Relaxed structures: MgZn3O4

One point defect at a time was put into MgZn3O4: O vacancy (site 1 of 4); Zn vacancy (site 1 of 3). The perfect cell has 32 atoms. Its lattice was held, and the atoms relaxed.

A neutral O vacancy (site 1 of 4) in MgZn3O4 (P3m1), 32-atom cell, relaxed in PBEsol (VASP):
{"group": "P3m1", "cell": {"a": 6.503, "c": 10.365}, "sites": [["Mg", "1c", "2/3", "1/3", 0.7586], ["Mg", "3d", 0.1665, 0.333, 0.7497], ["O", "1a", 0, 0, 0.3085], ["O", "1a", 0, 0, 0.8072], ["O", "1c", "2/3", "1/3", 0.0556], ["O", "3d", 0.0004, 0.5002, 0.8067], ["O", "3d", 0.1667, 0.3334, 0.0593], ["O", "3d", 0.1684, 0.3369, 0.5583], ["O", "3d", 0.5012, 0.0023, 0.3105], ["Zn", "1a", 0, 0, 0.5001], ["Zn", "1a", 0, 0, 0.9991], ["Zn", "1c", "2/3", "1/3", 0.2479], ["Zn", "3d", 0.0022, 0.5011, 0.9994], ["Zn", "3d", 0.1672, 0.3344, 0.2527], ["Zn", "3d", 0.5134, 0.0268, 0.5031]]}

A neutral Zn vacancy (site 1 of 3) in MgZn3O4 (P3m1), 32-atom cell, spin-polarized, relaxed in PBEsol (VASP):
{"group": "P3m1", "cell": {"a": 6.503, "c": 10.365}, "sites": [["Mg", "1c", "2/3", "1/3", 0.754], ["Mg", "3d", 0.1677, 0.3354, 0.7548], ["O", "1a", 0, 0, 0.3162], ["O", "1a", 0, 0, 0.7746], ["O", "1c", "2/3", "1/3", 0.058], ["O", "1c", "2/3", "1/3", 0.5611], ["O", "3d", 0.17, 0.34, 0.56], ["O", "3d", 0.178, 0.356, 0.0627], ["O", "3d", 0.5002, 0.0005, 0.3088], ["O", "3d", 0.5003, 0.0007, 0.8095], ["Zn", "1a", 0, 0, 0.5139], ["Zn", "1c", "2/3", "1/3", 0.2498], ["Zn", "3d", 0.0004, 0.5002, 0.9997], ["Zn", "3d", 0.1639, 0.3279, 0.2485], ["Zn", "3d", 0.5003, 0.0005, 0.4996]]}
